Relaxed structures: Zr8AlIn

In Zr8AlIn, every In atom was replaced by Mg or Ga. Each began in the structure of Zr8AlIn, and the atoms and the lattice relaxed within its symmetry.

Zr8AlIn (P4/m), relaxed in TM (VASP):
{"group": "P4/m", "cell": {"a": 7.194, "c": 4.225}, "sites": [["Al", "1d", 0.5, 0.5, 0.5], ["In", "1a", 0, 0, 0], ["Zr", "4j", 0.2154, 0.6039, 0], ["Zr", "4k", 0.1075, 0.3112, 0.5]]}

Zr8MgAl (P4/m), relaxed in PBEsol (our DFT code):
{"group": "P4/m", "cell": {"a": 7.155, "c": 4.196}, "sites": [["Al", "1d", 0.5, 0.5, 0.5], ["Mg", "1a", 0, 0, 0], ["Zr", "4j", 0.2138, 0.6021, 0], ["Zr", "4k", 0.1093, 0.3149, 0.5]]}

Zr8MgAl (P4/m), relaxed in TM (VASP):
{"group": "P4/m", "cell": {"a": 7.198, "c": 4.236}, "sites": [["Al", "1d", 0.5, 0.5, 0.5], ["Mg", "1a", 0, 0, 0], ["Zr", "4j", 0.2136, 0.601, 0], ["Zr", "4k", 0.1093, 0.3131, 0.5]]}

Zr8MgAl (P4/m), relaxed in HSE06 (our DFT code):
{"group": "P4/m", "cell": {"a": 7.227, "c": 4.27}, "sites": [["Al", "1d", 0.5, 0.5, 0.5], ["Mg", "1a", 0, 0, 0], ["Zr", "4j", 0.2134, 0.6026, 0], ["Zr", "4k", 0.1115, 0.3179, 0.5]]}

Zr8MgAl (P4/m), relaxed in LDA (CP2K):
{"group": "P4/m", "cell": {"a": 7.113, "c": 4.136}, "sites": [["Al", "1d", 0.5, 0.5, 0.5], ["Mg", "1a", 0, 0, 0], ["Zr", "4j", 0.2147, 0.6032, 0], ["Zr", "4k", 0.1092, 0.3165, 0.5]]}

Zr8AlGa (P4/m), relaxed in PBEsol (our DFT code):
{"group": "P4/m", "cell": {"a": 7.006, "c": 4.218}, "sites": [["Al", "1d", 0.5, 0.5, 0.5], ["Ga", "1a", 0, 0, 0], ["Zr", "4j", 0.2014, 0.611, 0], ["Zr", "4k", 0.1076, 0.299, 0.5]]}

Zr8AlGa (P4/m), relaxed in r2SCAN+SOC (our DFT code):
{"group": "P4/m", "cell": {"a": 7.077, "c": 4.296}, "sites": [["Al", "1d", 0.5, 0.5, 0.5], ["Ga", "1a", 0, 0, 0], ["Zr", "4j", 0.2015, 0.6127, 0], ["Zr", "4k", 0.1092, 0.3021, 0.5]]}

Zr8AlGa (P4/m), relaxed in TM (VASP):
{"group": "P4/m", "cell": {"a": 7.053, "c": 4.25}, "sites": [["Al", "1d", 0.5, 0.5, 0.5], ["Ga", "1a", 0, 0, 0], ["Zr", "4j", 0.202, 0.61, 0], ["Zr", "4k", 0.1074, 0.2986, 0.5]]}

Zr8AlGa (P4/m), relaxed in HSE06 (our DFT code):
{"group": "P4/m", "cell": {"a": 7.063, "c": 4.323}, "sites": [["Al", "1d", 0.5, 0.5, 0.5], ["Ga", "1a", 0, 0, 0], ["Zr", "4j", 0.2001, 0.614, 0], ["Zr", "4k", 0.1105, 0.3061, 0.5]]}

Zr8AlGa (P4/m), relaxed in LDA (CP2K):
{"group": "P4/m", "cell": {"a": 6.961, "c": 4.154}, "sites": [["Al", "1d", 0.5, 0.5, 0.5], ["Ga", "1a", 0, 0, 0], ["Zr", "4j", 0.202, 0.6105, 0], ["Zr", "4k", 0.1076, 0.2983, 0.5]]}
